Relaxed structures: In2Ga6P7As

One point defect at a time was put into In2Ga6P7As: P-on-Ga antisite (site 4 of 4); In vacancy (next to 4 P). The perfect cell has 32 atoms. Its lattice was held, and the atoms relaxed.

In2Ga6P7As (Cm), relaxed in PBEsol:
{"group": "Cm", "cell": {"a": 13.67, "b": 7.879, "c": 7.887, "beta": 125.17}, "sites": [["As", "2a", 0.1301, 0, 0.8703], ["Ga", "2a", 0.0005, 0.5, 0.4999], ["Ga", "2a", 0.4978, 0.5, 0.4934], ["Ga", "4b", 0.2498, 0.2503, 0.4997], ["Ga", "4b", 0.2521, 0.2548, 0.0024], ["In", "2a", 0.0007, 0.5, 0.001], ["In", "2a", 0.4985, 0.5, 0.0033], ["P", "2a", 0.1299, 0.5, 0.8698], ["P", "2a", 0.1302, 0.5, 0.39], ["P", "2a", 0.1304, 0, 0.3907], ["P", "4b", 0.3641, 0.2497, 0.8638], ["P", "4b", 0.375, 0.25, 0.3749]]}

A neutral P-on-Ga antisite (site 4 of 4) in In2Ga6P7As (Cm), 32-atom cell, spin-polarized, relaxed in PBEsol:
32
Lattice="0 -7.8789 0 6.8351 3.9395 0.0072 -2.2649 -3.9395 12.8921" pbc="T T T"
Ga 3.409 -5.854 0.027
In 6.796 -3.939 0.034
Ga 3.409 -2.025 0.027
In 6.794 0 0.04
P 3.386 -5.869 2.43
P 3.386 -2.01 2.43
P -0.019 -7.879 2.526
P -0.017 -3.939 2.578
Ga 1.132 -5.921 3.229
Ga 4.544 -3.939 3.185
Ga 1.132 -1.958 3.229
P 4.652 0 3.232
P 4.732 0 5.526
P 1.074 -5.913 5.571
As 4.657 -3.939 5.609
P 1.074 -1.966 5.571
In 2.344 0 6.411
Ga -1.084 -5.892 6.453
In 2.262 -3.939 6.486
Ga -1.084 -1.987 6.453
P -1.133 -9.858 8.854
P 2.303 -7.879 8.936
P -1.133 -5.9 8.854
P 2.289 -3.939 8.981
Ga 0.007 -3.939 9.636
Ga 0.011 -7.879 9.652
Ga 3.425 -5.914 9.678
Ga 3.425 -1.965 9.678
P 0.061 -7.879 12.046
P 3.31 -5.915 12.029
P 3.31 -1.964 12.029
As 0.101 -3.939 12.068

A neutral In vacancy (next to 4 P) in In2Ga6P7As (Cm), 32-atom cell, relaxed in PBEsol:
31
Lattice="0 -7.8789 0 6.8351 3.9395 0.0072 -2.2649 -3.9395 12.8921" pbc="T T T"
Ga 3.464 -5.859 0.005
Ga 3.464 -2.02 0.005
P 0.008 -3.939 2.243
P 3.42 -5.918 2.411
P 3.42 -1.961 2.411
P 0.001 -7.879 2.482
Ga 1.108 -5.854 3.131
Ga 1.108 -2.025 3.131
Ga 4.557 -3.939 3.157
Ga 4.636 0 3.15
P 1.038 -5.916 5.528
P 1.038 -1.963 5.528
As 4.65 -3.939 5.605
P 4.668 0 5.581
Ga -1.111 -5.868 6.475
In 2.239 -3.939 6.467
Ga -1.111 -2.011 6.475
In 2.304 0 6.48
P -1.134 -9.839 8.884
P -1.134 -5.919 8.884
P 2.306 -7.879 9.03
P 2.277 -3.939 8.974
Ga -0.002 -3.939 9.652
Ga 0.01 -7.879 9.76
Ga 3.43 -5.881 9.781
Ga 3.43 -1.998 9.781
P 0.019 -7.879 12.136
P 3.434 -5.629 12.135
As 0.06 -3.939 12.086
P 3.434 -2.25 12.135
In 4.416 -7.879 12.86
